Relaxed structures: AgSbS

Films of AgSbS with (100) faces were cut to different thicknesses. Each has the bulk's composition, and bare surfaces. Indices refer to the conventional cell of the ordered crystal (Pnma). The in-plane lattice was held at the bulk's, and all atoms relaxed.

AgSbS (Pnma), relaxed in r2SCAN+D3(BJ)-ATM:
{"group": "Pnma", "cell": {"a": 12.396, "b": 4.21, "c": 6.141}, "sites": [["Ag", "4c", 0.1776, 0.25, 0.0322], ["S", "4c", 0.1673, 0.75, 0.8028], ["Sb", "4c", 0.0146, 0.25, 0.3433]]}

The (100) surface of AgSbS (Pnma), 6.2 Å film, relaxed in HSE06:
6
Lattice="4.2372 0 0 0 6.202 0 0 0 17.3954" pbc="T T F"
S 3.178 4.433 6.57
Ag 1.059 3.166 6.92
Sb 1.059 0.953 8.564
Sb 3.178 5.249 8.832
Ag 3.178 3.036 10.475
S 1.059 1.769 10.826

The (100) surface of AgSbS (Pnma), 6.2 Å film, relaxed in PBEsol:
6
Lattice="4.1869 0 0 0 6.0598 0 0 0 17.3954" pbc="T T F"
S 3.14 4.326 6.527
Ag 1.047 3.165 6.989
Sb 1.047 0.972 8.564
Sb 3.14 5.088 8.831
Ag 3.14 2.895 10.406
S 1.047 1.733 10.869

The (100) surface of AgSbS (Pnma), 6.2 Å film, relaxed in r2SCAN:
6
Lattice="4.2368 0 0 0 6.1675 0 0 0 17.3954" pbc="T T F"
S 3.178 4.404 6.557
Ag 1.059 3.174 6.968
Sb 1.059 0.962 8.557
Sb 3.178 5.205 8.838
Ag 3.178 2.994 10.428
S 1.059 1.764 10.839

The (100) surface of AgSbS (Pnma), 6.2 Å film, relaxed in r2SCAN+D3(BJ)-ATM:
6
Lattice="4.2098 0 0 0 6.14 0 0 0 17.3954" pbc="T T F"
S 3.157 4.401 6.54
Ag 1.052 3.152 6.969
Sb 1.052 0.963 8.567
Sb 3.157 5.177 8.828
Ag 3.157 2.988 10.427
S 1.052 1.739 10.855

The (100) surface of AgSbS (Pnma), 12.3 Å film, relaxed in HSE06:
12
Lattice="4.2372 0 0 0 6.202 0 0 0 23.5636" pbc="T T F"
S 3.178 4.375 6.521
Ag 1.059 3.111 6.872
Sb 1.059 0.888 8.494
Sb 3.178 5.179 8.79
S 1.059 1.805 10.727
Ag 3.178 3.249 10.875
Ag 1.059 0.148 12.688
S 3.178 4.906 12.837
Sb 1.059 2.078 14.774
Sb 3.178 3.989 15.07
Ag 3.178 0.01 16.692
S 1.059 1.274 17.043

The (100) surface of AgSbS (Pnma), 12.3 Å film, relaxed in PBEsol:
12
Lattice="4.1869 0 0 0 6.0598 0 0 0 23.5636" pbc="T T F"
S 3.14 4.243 6.543
Ag 1.047 3.089 6.984
Sb 1.047 0.885 8.534
Sb 3.14 5.006 8.856
S 1.047 1.797 10.794
Ag 3.14 3.159 10.911
Ag 1.047 0.13 12.653
S 3.14 4.827 12.77
Sb 1.047 1.976 14.708
Sb 3.14 3.915 15.03
Ag 3.14 0.059 16.58
S 1.047 1.213 17.021

The (100) surface of AgSbS (Pnma), 12.3 Å film, relaxed in r2SCAN:
12
Lattice="4.2368 0 0 0 6.1675 0 0 0 23.5636" pbc="T T F"
S 3.178 4.336 6.531
Ag 1.059 3.111 6.932
Sb 1.059 0.889 8.501
Sb 3.178 5.128 8.82
S 1.059 1.811 10.747
Ag 3.178 3.227 10.889
Ag 1.059 0.143 12.675
S 3.178 4.895 12.817
Sb 1.059 2.045 14.743
Sb 3.178 3.973 15.063
Ag 3.178 0.027 16.632
S 1.059 1.252 17.033

The (100) surface of AgSbS (Pnma), 12.3 Å film, relaxed in r2SCAN+D3(BJ)-ATM:
12
Lattice="4.2098 0 0 0 6.14 0 0 0 23.5636" pbc="T T F"
S 3.157 4.332 6.536
Ag 1.052 3.088 6.949
Sb 1.052 0.885 8.517
Sb 3.157 5.098 8.833
S 1.052 1.803 10.759
Ag 3.157 3.213 10.891
Ag 1.052 0.143 12.673
S 3.157 4.873 12.804
Sb 1.052 2.028 14.731
Sb 3.157 3.955 15.047
Ag 3.157 0.018 16.614
S 1.052 1.262 17.027

The (100) surface of AgSbS (Pnma), 18.5 Å film, relaxed in HSE06:
18
Lattice="4.2372 0 0 0 6.202 0 0 0 29.7318" pbc="T T F"
S 3.178 4.428 6.47
Ag 1.059 3.163 6.823
Sb 1.059 0.94 8.445
Sb 3.178 5.231 8.739
S 1.059 1.855 10.678
Ag 3.178 3.298 10.824
Ag 1.059 0.2 12.646
S 3.178 4.958 12.784
Sb 1.059 2.144 14.707
Sb 3.178 4.058 15.025
S 1.059 1.244 16.948
Ag 3.178 6.002 17.086
Ag 1.059 2.904 18.908
S 3.178 4.347 19.054
Sb 1.059 0.971 20.993
Sb 3.178 5.262 21.287
Ag 3.178 3.039 22.909
S 1.059 1.774 23.262

The (100) surface of AgSbS (Pnma), 18.5 Å film, relaxed in PBEsol:
18
Lattice="4.1869 0 0 0 6.0598 0 0 0 29.7318" pbc="T T F"
S 3.14 4.308 6.547
Ag 1.047 3.154 6.989
Sb 1.047 0.95 8.539
Sb 3.14 5.07 8.861
S 1.047 1.859 10.8
Ag 3.14 3.222 10.915
Ag 1.047 0.194 12.671
S 3.14 4.894 12.77
Sb 1.047 2.062 14.688
Sb 3.14 3.997 15.044
S 1.047 1.166 16.962
Ag 3.14 5.866 17.06
Ag 1.047 2.838 18.817
S 3.14 4.2 18.932
Sb 1.047 0.99 20.871
Sb 3.14 5.11 21.192
Ag 3.14 2.906 22.743
S 1.047 1.751 23.184

The (100) surface of AgSbS (Pnma), 18.5 Å film, relaxed in r2SCAN:
18
Lattice="4.2368 0 0 0 6.1675 0 0 0 29.7318" pbc="T T F"
S 3.178 4.394 6.498
Ag 1.059 3.168 6.9
Sb 1.059 0.947 8.469
Sb 3.178 5.186 8.788
S 1.059 1.868 10.716
Ag 3.178 3.284 10.855
Ag 1.059 0.202 12.651
S 3.178 4.954 12.782
Sb 1.059 2.118 14.692
Sb 3.178 4.049 15.04
S 1.059 1.213 16.95
Ag 3.178 5.966 17.08
Ag 1.059 2.883 18.877
S 3.178 4.299 19.016
Sb 1.059 0.982 20.944
Sb 3.178 5.22 21.263
Ag 3.178 2.999 22.832
S 1.059 1.774 23.234

The (100) surface of AgSbS (Pnma), 18.5 Å film, relaxed in r2SCAN+D3(BJ)-ATM:
18
Lattice="4.2098 0 0 0 6.14 0 0 0 29.7318" pbc="T T F"
S 3.157 4.389 6.522
Ag 1.052 3.145 6.935
Sb 1.052 0.941 8.502
Sb 3.157 5.154 8.819
S 1.052 1.858 10.745
Ag 3.157 3.27 10.876
Ag 1.052 0.2 12.667
S 3.157 4.932 12.789
Sb 1.052 2.107 14.687
Sb 3.157 4.033 15.045
S 1.052 1.208 16.943
Ag 3.157 5.94 17.065
Ag 1.052 2.87 18.855
S 3.157 4.281 18.987
Sb 1.052 0.986 20.913
Sb 3.157 5.199 21.23
Ag 3.157 2.995 22.797
S 1.052 1.751 23.21
